Trigonal BaLaNi2Sb2 from first principles

This crystal was derived from BaLaNi2As2 (P-3m1) by replacing As by Sb.

Structure relaxed by r2SCAN in our DFT code. Relaxed separately: the hybrid HSE06 (our DFT code), PBEsol (our DFT code) and the machine-learned potential SevenNet-l3i5.

Computing times, on virtual CPUs of a shared AMD EPYC server
Method | k-points | One run
r2SCAN (our DFT code) | 10×10×4 | 65 s on 1 CPU
PBEsol (our DFT code) | 10×10×4 | 35 s on 1 CPU
TPSS (VASP) | 10×10×4 | not given
HSE06 (our DFT code) | 8×8×3 | 53 s on 4 CPUs
SevenNet-l3i5 | n/a | under 1 s on 1 CPU
PBEsol+DMFT (w2dynamics) | 10×10×4 | not given
One run is the wall time to compute the 6-atom cell from scratch, at fixed geometry with those k-points, plus any analysis of its bands, orbitals and charges, which differs between methods. DMFT's k-points and times are for primitive cells, which can have fewer atoms, and one run covers its bands and all the iterations of its loop.

The properties listed below are for a state with no moment on Ni. HSE06 tends to make a metal's bands too wide and its moments too large, so a GGA is often nearer to measurement. The density of states is a broadened average over interpolated bands, and can be 20% or more from the value at the Fermi level itself.

data_BaLaNi2Sb2
_symmetry_space_group_name_H-M 'P-3m1'
_symmetry_Int_Tables_number 164
_cell_length_a 4.395
_cell_length_b 4.395
_cell_length_c 9.315
_cell_angle_alpha 90
_cell_angle_beta 90
_cell_angle_gamma 120
loop_
_atom_site_label
_atom_site_fract_x
_atom_site_fract_y
_atom_site_fract_z
Ni1 0.3333 0.6667 0.2816
Sb1 0.6667 0.3333 0.2654
Ba1 0 0 0
La1 0 0 0.5

Property | r2SCAN | HSE06 | PBEsol | SevenNet-l3i5
Formation energy (eV/atom) | −0.856 | −0.900 | −0.766 | −0.782
Volume per atom (Å³) | 25.97 | 25.76 | 24.99 | 25.80
Bulk modulus (GPa) | n/a | 69 | 71 | 62
Density of states at E_F (states/eV per atom) | 0.55 | 0.27 | 0.72 | n/a
Highest phonon at Γ (cm⁻¹) | 212 | 199 | 221 | 161

It has no band gap in r2SCAN, and the states at the Fermi level are mainly Ni d and Sb p. It has none in HSE06 either. Dynamical mean-field theory (PBEsol+DMFT in w2dynamics; U = 8.5 eV and J = 0.93 eV on Ni d; a static U of 2 eV on Sb p; no 4f states) describes the paramagnet at 600 K. Such results depend on U and J, and some true Mott insulators stay metals. The paramagnet is a Fermi liquid. It has a mass enhancement of 1.4 and no large unscreened d moment.

At 0 K, r2SCAN finds no imaginary vibration at the zone centre.